Relaxed structures: In2PI

In In2PI at 4.5 GPa, every In atom was replaced by As or Sb. Each began in the structure of In2PI, and the atoms and the lattice relaxed at 4.5 GPa within its symmetry.

In2PI (R-3m), at 4.5 GPa, relaxed in PBE (VASP):
{"group": "R-3m", "cell": {"a": 4.076, "c": 21.64}, "sites": [["I", "3b", 0, 0, 0.5], ["In", "6c", 0, 0, 0.2696], ["P", "3a", 0, 0, 0]]}

As2PI (R-3m), at 4.5 GPa, relaxed in PBE (VASP):
{"group": "R-3m", "cell": {"a": 3.998, "c": 18.892}, "sites": [["As", "6c", 0, 0, 0.2755], ["I", "3b", 0, 0, 0.5], ["P", "3a", 0, 0, 0]]}

Sb2PI (R-3m), at 4.5 GPa, relaxed in PBE (VASP):
{"group": "R-3m", "cell": {"a": 3.7, "c": 25.587}, "sites": [["I", "3b", 0, 0, 0.5], ["P", "3a", 0, 0, 0], ["Sb", "6c", 0, 0, 0.2653]]}
